Crystal record: Tm2RuCo2Si5 (Ibam)

The starting structure is that of Er2Ru3Ge5 (Ibam), with Er replaced by Tm, the Ru on one of its sites replaced by Co, and Ge replaced by Si.

VASP relaxed the atoms and the lattice in PBE, with PBE PAW potentials (Si, Co, Ru_pv, Tm_3), a 520 eV cutoff, Gaussian smearing of 0.1 eV and 5×5×5 k-points along the computed cell's own vectors. The spins are collinear and spin–orbit coupling is left out, so no moment has an orbital part. An atom's moment is the part within a sphere round it, so the atoms' moments needn't add up to the cell's.

Computing times, on virtual CPUs of a shared Intel Xeon server
Method | k-points | Work | Runs | Total CPU time
PBE (VASP) | 5×5×5 | 1 cell of 20 atoms, relaxed | 5 | 3.8 h
A total includes any relaxation, mostly from another method's geometry, and further runs for band edges, spin states, other properties or references, whose cells and meshes can differ.

The 4f electrons of Tm are frozen in the core, as in Tm³⁺, so no computed moment includes theirs. By Hund's rules the free ion has 7 μB, from spin and orbit together, and a crystal's field can lower that. The PBE formation energy is against the pure elements, each relaxed by the same method, and has no fitted corrections. In a test on known compounds, such values lay typically 0.05 eV per atom from measured enthalpies, and over 0.18 in one case of ten. It doesn't show whether the crystal is stable against other compounds.

The crystal is orthorhombic (Ibam). Its 20-atom cell in fractional coordinates:
a, b, c = 7.904, 7.904, 7.904 Å; α, β, γ = 106.51°, 88.33°, 138.16°
Si 0.75 0.25 0.5
Si 0.25 0.75 0.5
Si 0.5224 0.75 0.7724
Si 0.9776 0.75 0.2276
Si 0.4776 0.25 0.2276
Si 0.0224 0.25 0.7724
Si 0.103 0.8348 0.9378
Si 0.897 0.1652 0.0622
Si 0.603 0.6652 0.2682
Si 0.397 0.3348 0.7318
Co 0.1391 0.6048 0.7439
Co 0.8609 0.3952 0.2561
Co 0.6391 0.8952 0.5343
Co 0.3609 0.1048 0.4657
Ru 0.75 0.75 0
Ru 0.25 0.25 0
Tm 0.3661 0.7659 0.132
Tm 0.6339 0.2341 0.868
Tm 0.8661 0.7341 0.6002
Tm 0.1339 0.2659 0.3998

Spin moments in μB, without the 4f electrons of Tm, in the same order of atoms:
PBE: 0.00 0.00 0.00 0.00 0.00 0.00 0.00 0.00 0.00 0.00 0.00 0.00 0.00 0.00 0.00 0.00 0.00 0.00 0.00 0.00

Net spin moment of the 20-atom cell, without the 4f electrons of Tm: PBE gives 0.00 μB
Formation energy: PBE gives −0.784 eV/atom
Volume: PBE gives 15.13 Å³ per atom

In PBE the state given has no atom with a moment of 0.1 μB or more, and no gap or one of under 0.1 eV. Its spins started with sizes of 2.5 μB on Co. The crystal was first relaxed from a start with parallel spins, and two other patterns of signs were then tried at that geometry. Both ended with much the same moments as the first. An order that wasn't tried may lie lower. The relaxation kept the symmetry of the atoms and their starting spins. Any distortions of under 0.02 Å were then averaged out.